Relaxed structures: Pb2SSe

In Pb2SSe, every Pb atom was replaced by Ge or Sn. Each began in the structure of Pb2SSe, and the atoms and the lattice relaxed within its symmetry.

Pb2SSe (I41/amd), relaxed in BEEF-vdW (VASP):
{"group": "I4_1/amd", "origin": 2, "cell": {"a": 6.173, "c": 12.321}, "sites": [["Pb", "8e", 0, 0.25, 0.1187], ["S", "4a", 0, 0.25, 0.875], ["Se", "4b", 0, 0.25, 0.375]]}

Pb2SSe (I41/amd), relaxed in WC (GPAW):
{"group": "I4_1/amd", "origin": 2, "cell": {"a": 6.004, "c": 11.986}, "sites": [["Pb", "8e", 0, 0.25, 0.1191], ["S", "4a", 0, 0.25, 0.875], ["Se", "4b", 0, 0.25, 0.375]]}

Pb2SSe (I41/amd), relaxed in SCAN (VASP):
{"group": "I4_1/amd", "origin": 2, "cell": {"a": 6.054, "c": 12.089}, "sites": [["Pb", "8e", 0, 0.25, 0.119], ["S", "4a", 0, 0.25, 0.875], ["Se", "4b", 0, 0.25, 0.375]]}

Pb2SSe (I41/amd), relaxed in B3PW91 (VASP):
{"group": "I4_1/amd", "origin": 2, "cell": {"a": 6.085, "c": 12.177}, "sites": [["Pb", "8e", 0, 0.25, 0.119], ["S", "4a", 0, 0.25, 0.875], ["Se", "4b", 0, 0.25, 0.375]]}

Pb2SSe (I41/amd), relaxed in optB88-vdW (CP2K):
{"group": "I4_1/amd", "origin": 2, "cell": {"a": 6.188, "c": 12.354}, "sites": [["Pb", "8e", 0, 0.25, 0.1191], ["S", "4a", 0, 0.25, 0.875], ["Se", "4b", 0, 0.25, 0.375]]}

Ge2SSe (I41/amd), unstable to distortion according to a learned potential, relaxed in PBEsol (our DFT code):
{"group": "I4_1/amd", "origin": 2, "cell": {"a": 5.457, "c": 10.894}, "sites": [["Ge", "8e", 0, 0.25, 0.1183], ["S", "4a", 0, 0.25, 0.875], ["Se", "4b", 0, 0.25, 0.375]]}

Ge2SSe (I41/amd), unstable to distortion according to a learned potential, relaxed in BEEF-vdW (VASP):
{"group": "I4_1/amd", "origin": 2, "cell": {"a": 5.625, "c": 11.217}, "sites": [["Ge", "8e", 0, 0.25, 0.118], ["S", "4a", 0, 0.25, 0.875], ["Se", "4b", 0, 0.25, 0.375]]}

Ge2SSe (I41/amd), unstable to distortion according to a learned potential, relaxed in WC (GPAW):
{"group": "I4_1/amd", "origin": 2, "cell": {"a": 5.46, "c": 10.898}, "sites": [["Ge", "8e", 0, 0.25, 0.1184], ["S", "4a", 0, 0.25, 0.875], ["Se", "4b", 0, 0.25, 0.375]]}

Ge2SSe (I41/amd), unstable to distortion according to a learned potential, relaxed in SCAN (VASP):
{"group": "I4_1/amd", "origin": 2, "cell": {"a": 5.513, "c": 11.004}, "sites": [["Ge", "8e", 0, 0.25, 0.1187], ["S", "4a", 0, 0.25, 0.875], ["Se", "4b", 0, 0.25, 0.375]]}

Ge2SSe (I41/amd), unstable to distortion according to a learned potential, relaxed in B3PW91 (VASP):
{"group": "I4_1/amd", "origin": 2, "cell": {"a": 5.525, "c": 11.064}, "sites": [["Ge", "8e", 0, 0.25, 0.1183], ["S", "4a", 0, 0.25, 0.875], ["Se", "4b", 0, 0.25, 0.375]]}

Ge2SSe (I41/amd), unstable to distortion according to a learned potential, relaxed in HSE06 (VASP):
{"group": "I4_1/amd", "origin": 2, "cell": {"a": 5.504, "c": 10.991}, "sites": [["Ge", "8e", 0, 0.25, 0.1183], ["S", "4a", 0, 0.25, 0.875], ["Se", "4b", 0, 0.25, 0.375]]}

Ge2SSe (I41/amd), unstable to distortion according to a learned potential, relaxed in optB88-vdW (CP2K):
{"group": "I4_1/amd", "origin": 2, "cell": {"a": 5.636, "c": 11.247}, "sites": [["Ge", "8e", 0, 0.25, 0.1185], ["S", "4a", 0, 0.25, 0.875], ["Se", "4b", 0, 0.25, 0.375]]}

Sn2SSe (I41/amd), unstable to distortion according to a learned potential, relaxed in r2SCAN (our DFT code):
{"group": "I4_1/amd", "origin": 2, "cell": {"a": 5.924, "c": 11.815}, "sites": [["S", "4a", 0, 0.25, 0.875], ["Se", "4b", 0, 0.25, 0.375], ["Sn", "8e", 0, 0.25, 0.1188]]}

Sn2SSe (I41/amd), unstable to distortion according to a learned potential, relaxed in BEEF-vdW (VASP):
{"group": "I4_1/amd", "origin": 2, "cell": {"a": 6.029, "c": 12.02}, "sites": [["S", "4a", 0, 0.25, 0.875], ["Se", "4b", 0, 0.25, 0.375], ["Sn", "8e", 0, 0.25, 0.1185]]}

Sn2SSe (I41/amd), unstable to distortion according to a learned potential, relaxed in WC (GPAW):
{"group": "I4_1/amd", "origin": 2, "cell": {"a": 5.852, "c": 11.671}, "sites": [["S", "4a", 0, 0.25, 0.875], ["Se", "4b", 0, 0.25, 0.375], ["Sn", "8e", 0, 0.25, 0.1189]]}

Sn2SSe (I41/amd), unstable to distortion according to a learned potential, relaxed in SCAN (VASP):
{"group": "I4_1/amd", "origin": 2, "cell": {"a": 5.911, "c": 11.79}, "sites": [["S", "4a", 0, 0.25, 0.875], ["Se", "4b", 0, 0.25, 0.375], ["Sn", "8e", 0, 0.25, 0.1188]]}

Sn2SSe (I41/amd), unstable to distortion according to a learned potential, relaxed in B3PW91 (VASP):
{"group": "I4_1/amd", "origin": 2, "cell": {"a": 5.933, "c": 11.871}, "sites": [["S", "4a", 0, 0.25, 0.875], ["Se", "4b", 0, 0.25, 0.375], ["Sn", "8e", 0, 0.25, 0.1187]]}

Sn2SSe (I41/amd), unstable to distortion according to a learned potential, relaxed in HSE06 (VASP):
{"group": "I4_1/amd", "origin": 2, "cell": {"a": 5.915, "c": 11.81}, "sites": [["S", "4a", 0, 0.25, 0.875], ["Se", "4b", 0, 0.25, 0.375], ["Sn", "8e", 0, 0.25, 0.1188]]}

Sn2SSe (I41/amd), unstable to distortion according to a learned potential, relaxed in optB88-vdW (CP2K):
{"group": "I4_1/amd", "origin": 2, "cell": {"a": 6.045, "c": 12.06}, "sites": [["S", "4a", 0, 0.25, 0.875], ["Se", "4b", 0, 0.25, 0.375], ["Sn", "8e", 0, 0.25, 0.119]]}

Sn2SSe (I41/amd), held on the lattice of Pb2SSe, relaxed in r2SCAN (our DFT code):
{"group": "I4_1/amd", "origin": 2, "cell": {"a": 6.084, "c": 12.145}, "sites": [["S", "4a", 0, 0.25, 0.875], ["Se", "4b", 0, 0.25, 0.375], ["Sn", "8e", 0, 0.25, 0.1182]]}

Sn2SSe (I41/amd), held on the lattice of Pb2SSe, relaxed in PBEsol (our DFT code):
{"group": "I4_1/amd", "origin": 2, "cell": {"a": 6.01, "c": 11.998}, "sites": [["S", "4a", 0, 0.25, 0.875], ["Se", "4b", 0, 0.25, 0.375], ["Sn", "8e", 0, 0.25, 0.1184]]}

Sn2SSe (I41/amd), held on the lattice of Pb2SSe, relaxed in BEEF-vdW (VASP):
{"group": "I4_1/amd", "origin": 2, "cell": {"a": 6.173, "c": 12.321}, "sites": [["S", "4a", 0, 0.25, 0.875], ["Se", "4b", 0, 0.25, 0.375], ["Sn", "8e", 0, 0.25, 0.118]]}

Sn2SSe (I41/amd), held on the lattice of Pb2SSe, relaxed in WC (GPAW):
{"group": "I4_1/amd", "origin": 2, "cell": {"a": 6.004, "c": 11.986}, "sites": [["S", "4a", 0, 0.25, 0.875], ["Se", "4b", 0, 0.25, 0.375], ["Sn", "8e", 0, 0.25, 0.1184]]}

Sn2SSe (I41/amd), held on the lattice of Pb2SSe, relaxed in SCAN (VASP):
{"group": "I4_1/amd", "origin": 2, "cell": {"a": 6.054, "c": 12.089}, "sites": [["S", "4a", 0, 0.25, 0.875], ["Se", "4b", 0, 0.25, 0.375], ["Sn", "8e", 0, 0.25, 0.1181]]}

Sn2SSe (I41/amd), held on the lattice of Pb2SSe, relaxed in B3PW91 (VASP):
{"group": "I4_1/amd", "origin": 2, "cell": {"a": 6.085, "c": 12.177}, "sites": [["S", "4a", 0, 0.25, 0.875], ["Se", "4b", 0, 0.25, 0.375], ["Sn", "8e", 0, 0.25, 0.1182]]}

Sn2SSe (I41/amd), held on the lattice of Pb2SSe, relaxed in HSE06 (VASP):
{"group": "I4_1/amd", "origin": 2, "cell": {"a": 6.072, "c": 12.127}, "sites": [["S", "4a", 0, 0.25, 0.875], ["Se", "4b", 0, 0.25, 0.375], ["Sn", "8e", 0, 0.25, 0.1182]]}

Sn2SSe (I41/amd), held on the lattice of Pb2SSe, relaxed in optB88-vdW (CP2K):
{"group": "I4_1/amd", "origin": 2, "cell": {"a": 6.189, "c": 12.354}, "sites": [["S", "4a", 0, 0.25, 0.875], ["Se", "4b", 0, 0.25, 0.375], ["Sn", "8e", 0, 0.25, 0.1185]]}
